Trigonal BaNiCr3O8 from first principles

The starting structure is that of SrNi4O8 (R-3m), with the Ni on one of its sites replaced by Cr, and Sr replaced by Ba.

Method
VASP relaxed the atoms and the lattice in PBE+U, with PBE PAW potentials (O, Cr_pv, Ni_pv, Ba_sv_GW), a 520 eV cutoff, Gaussian smearing of 0.05 eV, U = 3.7 eV on Cr d, U = 6.2 eV on Ni d and 5×5×5 k-points along the computed cell's own vectors. r2SCAN was run once at that geometry, with no U, from the same starting spins. Its potential for Cr has the 3p shell in the core. The spins are collinear and spin–orbit coupling is left out, so no moment has an orbital part. An atom's moment is the part within a sphere round it, so the atoms' moments needn't add up to the cell's. In a test, such moments on V to Ni lay typically 0.2 to 0.4 μB from measured ordered moments. In a test, a search of spin orders like the one below ended with antiparallel spins for three in four known antiferromagnets, and with parallel ones for seven in eight ferromagnets.

Computing times, on virtual CPUs of a shared Intel Xeon server
Method | k-points | Work | Runs | Total CPU time
PBE+U (VASP) | 5×5×5 | 1 cell of 13 atoms, relaxed | 12 | 27 h
r2SCAN (VASP) | 5×5×5 | 1 cell of 13 atoms, fixed geometry | 1 | 32 min
A total includes any relaxation, mostly from another method's geometry, and further runs for band edges, spin states, other properties or references, whose cells and meshes can differ.

The PBE+U formation energy is against the pure elements, each relaxed by the same method but with no U on Cr or Ni. It includes the fitted corrections of Wang et al. (2021) that the Materials Project uses: −0.687 eV for each O, −1.999 eV for each Cr and −2.541 eV for each Ni. In a test on known compounds, such values lay typically 0.05 eV per atom from measured enthalpies, and over 0.18 in one case of ten. It doesn't show whether the crystal is stable against other compounds.

Structure
The crystal is trigonal, R-3m (No. 166, hexagonal axes), with a = 5.887 Å, c = 19.148 Å. These and the sites are of the conventional cell, and the computed one has 13 atoms.

Element | Site | Position | Spin moment in PBE+U (μB) | Spin moment in r2SCAN (μB)
O | 6c | 0, 0, 0.2789 | 0.00 | −0.05
O | 18h | 0.1768, 0.3536, 0.0526 | −0.07 | −0.05
Cr | 9e | 0, 1/2, 0 | 2.21 | 2.31
Ni | 3a | 0, 0, 0 | 1.72 | 1.38
Ba | 3b | 0, 0, 1/2 | 0.00 | 0.00

Results
Property | Method and value
Net spin moment of the 13-atom cell | PBE+U gives 8.00 μB, r2SCAN gives 8.00 μB
Formation energy | PBE+U gives −2.107 eV/atom
Volume | PBE+U gives 14.74 Å³ per atom

In PBE+U the state given has parallel spins, and a gap at the computed k-points. Its spins started with sizes of 4 μB on Cr and 1 μB on Ni. The crystal was first relaxed from a start with parallel spins, and two other patterns of signs were then tried at that geometry. The first state is the one given. The nearest other had antiparallel spins that cancel, and lay within 1 meV per atom of Cr or Ni of it, above or below. So small a difference leaves the true order open. The relaxation kept the symmetry of the atoms and their starting spins. Any distortions of under 0.02 Å were then averaged out.